Relaxed structures: Y2Bi2AsCl

In Y2Bi2AsCl, every Y atom was replaced by Sc, Dy or Lu. Each began in the structure of Y2Bi2AsCl, and the atoms and the lattice relaxed within its symmetry.

Y2Bi2AsCl (P3m1), unstable to distortion according to a learned potential, relaxed in PBE+D3(BJ) (VASP):
{"group": "P3m1", "cell": {"a": 3.894, "c": 26.376}, "sites": [["As", "1a", 0, 0, 0.3749], ["As", "1b", "1/3", "2/3", 0.7751], ["Bi", "1a", 0, 0, 0.1277], ["Bi", "1b", "1/3", "2/3", 0.0436], ["Bi", "1b", "1/3", "2/3", 0.3101], ["Bi", "1b", "1/3", "2/3", 0.5307], ["Cl", "1a", 0, 0, 0.6516], ["Cl", "1c", "2/3", "1/3", 0.2379], ["Y", "1a", 0, 0, 0.8416], ["Y", "1c", "2/3", "1/3", 0.4446], ["Y", "1c", "2/3", "1/3", 0.7134], ["Y", "1c", "2/3", "1/3", 0.9488]]}

Sc2Bi2AsCl (P3m1), unstable to distortion according to a learned potential, relaxed in r2SCAN+D3(BJ) (our DFT code):
{"group": "P3m1", "cell": {"a": 3.766, "c": 25.678}, "sites": [["As", "1a", 0, 0, 0.3835], ["As", "1b", "1/3", "2/3", 0.7789], ["Bi", "1a", 0, 0, 0.1191], ["Bi", "1b", "1/3", "2/3", 0.0282], ["Bi", "1b", "1/3", "2/3", 0.3138], ["Bi", "1b", "1/3", "2/3", 0.5312], ["Cl", "1a", 0, 0, 0.6614], ["Cl", "1c", "2/3", "1/3", 0.2369], ["Sc", "1a", 0, 0, 0.8397], ["Sc", "1c", "2/3", "1/3", 0.4484], ["Sc", "1c", "2/3", "1/3", 0.7202], ["Sc", "1c", "2/3", "1/3", 0.9388]]}

Lu2Bi2AsCl (P3m1), unstable to distortion according to a learned potential, relaxed in r2SCAN+D3(BJ) (our DFT code):
{"group": "P3m1", "cell": {"a": 3.89, "c": 25.907}, "sites": [["As", "1a", 0, 0, 0.3782], ["As", "1b", "1/3", "2/3", 0.7765], ["Bi", "1a", 0, 0, 0.1212], ["Bi", "1b", "1/3", "2/3", 0.0381], ["Bi", "1b", "1/3", "2/3", 0.3116], ["Bi", "1b", "1/3", "2/3", 0.529], ["Cl", "1a", 0, 0, 0.6563], ["Cl", "1c", "2/3", "1/3", 0.2383], ["Lu", "1a", 0, 0, 0.8417], ["Lu", "1c", "2/3", "1/3", 0.4467], ["Lu", "1c", "2/3", "1/3", 0.7169], ["Lu", "1c", "2/3", "1/3", 0.9454]]}

Lu2Bi2AsCl (P3m1), held on the lattice of Y2Bi2AsCl, relaxed in PBE+D3(BJ) (VASP):
{"group": "P3m1", "cell": {"a": 3.894, "c": 26.376}, "sites": [["As", "1a", 0, 0, 0.3773], ["As", "1b", "1/3", "2/3", 0.7773], ["Bi", "1a", 0, 0, 0.1233], ["Bi", "1b", "1/3", "2/3", 0.038], ["Bi", "1b", "1/3", "2/3", 0.311], ["Bi", "1b", "1/3", "2/3", 0.5273], ["Cl", "1a", 0, 0, 0.6574], ["Cl", "1c", "2/3", "1/3", 0.2385], ["Lu", "1a", 0, 0, 0.8425], ["Lu", "1c", "2/3", "1/3", 0.4447], ["Lu", "1c", "2/3", "1/3", 0.718], ["Lu", "1c", "2/3", "1/3", 0.9446]]}

Lu2Bi2AsCl (P3m1), held on the lattice of Y2Bi2AsCl, relaxed in r2SCAN+D3(BJ) (our DFT code):
{"group": "P3m1", "cell": {"a": 3.978, "c": 26.104}, "sites": [["As", "1a", 0, 0, 0.3767], ["As", "1b", "1/3", "2/3", 0.7789], ["Bi", "1a", 0, 0, 0.1166], ["Bi", "1b", "1/3", "2/3", 0.0363], ["Bi", "1b", "1/3", "2/3", 0.312], ["Bi", "1b", "1/3", "2/3", 0.5244], ["Cl", "1a", 0, 0, 0.6617], ["Cl", "1c", "2/3", "1/3", 0.2412], ["Lu", "1a", 0, 0, 0.8422], ["Lu", "1c", "2/3", "1/3", 0.4442], ["Lu", "1c", "2/3", "1/3", 0.7207], ["Lu", "1c", "2/3", "1/3", 0.9451]]}
